Relaxed structures: Au6In3Sb2

Films of Au6In3Sb2 with (001) faces were cut to different thicknesses. Each has the bulk's composition, and bare surfaces. Indices refer to the conventional cell of the ordered crystal (P21/c). The in-plane lattice was held at the bulk's, and all atoms relaxed.

The (001) surface of Au6In3Sb2 (P21/c), 4.9 Å film, relaxed in PBEsol (our DFT code):
11
Lattice="6.349 0 0 0 7.508 0 0 0 16.9805" pbc="T T F"
In 3.094 3.305 6.714
Sb 6.228 0.152 7.054
Au 2.595 0.623 7.156
Au 4.46 5.64 7.264
Au 1.834 5.662 8.246
In 0.039 3.754 8.49
Au 4.594 1.846 8.734
Au 1.968 1.868 9.717
Au 3.833 6.885 9.824
Sb 0.2 7.356 9.927
In 3.334 4.203 10.266

The (001) surface of Au6In3Sb2 (P21/c), 4.9 Å film, relaxed in r2SCAN (VASP):
11
Lattice="6.8456 0 0 0 7.6185 0 0 0 16.9805" pbc="T T F"
In 3.118 3.344 6.921
Sb 6.708 7.597 7.07
Au 2.597 0.641 7.197
Au 4.805 5.595 7.303
Au 2.024 5.757 8.394
In 0.042 3.809 8.49
Au 4.906 1.862 8.587
Au 2.126 2.024 9.678
Au 4.333 6.977 9.784
Sb 0.222 0.022 9.911
In 3.812 4.274 10.059

The (001) surface of Au6In3Sb2 (P21/c), 9.8 Å film, relaxed in PBEsol (our DFT code):
22
Lattice="6.349 0 0 0 7.508 0 0 0 21.9054" pbc="T T F"
Sb 4.561 7.155 6.608
In 2.749 1.966 7.074
Au 3.957 4.58 7.391
In 0.287 3.938 7.726
Au 0.232 1.075 7.833
Au 1.815 6.161 8.178
Au 4.473 2.513 9.244
Au 4.326 7.157 9.302
Au 1.621 2.29 10.021
In 2.971 4.759 10.246
Sb 0.581 7.209 10.388
Sb 5.886 3.455 11.517
In 3.496 1.005 11.66
Au 4.846 6.044 11.884
Au 2.14 3.403 12.603
Au 1.994 6.267 12.661
Au 4.652 2.407 13.727
Au 6.235 4.829 14.072
In 6.18 0.184 14.179
Au 2.51 0.826 14.514
In 3.718 5.72 14.831
Sb 1.906 3.401 15.297

The (001) surface of Au6In3Sb2 (P21/c), 9.8 Å film, relaxed in r2SCAN (VASP):
22
Lattice="6.8456 0 0 0 7.6185 0 0 0 21.9054" pbc="T T F"
Sb 4.831 7.528 6.704
In 2.805 2.028 7.399
In 6.721 3.905 7.565
Au 4.145 4.9 7.565
Au 0.176 1.149 7.9
Au 1.634 5.868 8.26
Au 4.712 2.646 9.356
Au 4.751 7.298 9.37
Au 1.661 2.184 10.125
In 3.199 4.847 10.289
Sb 0.603 7.169 10.378
Sb 6.37 3.36 11.527
In 3.773 1.037 11.617
Au 5.311 5.993 11.78
Au 2.222 3.489 12.535
Au 2.261 6.455 12.549
Au 5.338 2.059 13.645
Au 6.796 4.958 14.005
In 0.252 0.096 14.34
Au 2.828 1.091 14.34
In 4.168 5.837 14.506
Sb 2.142 3.719 15.201
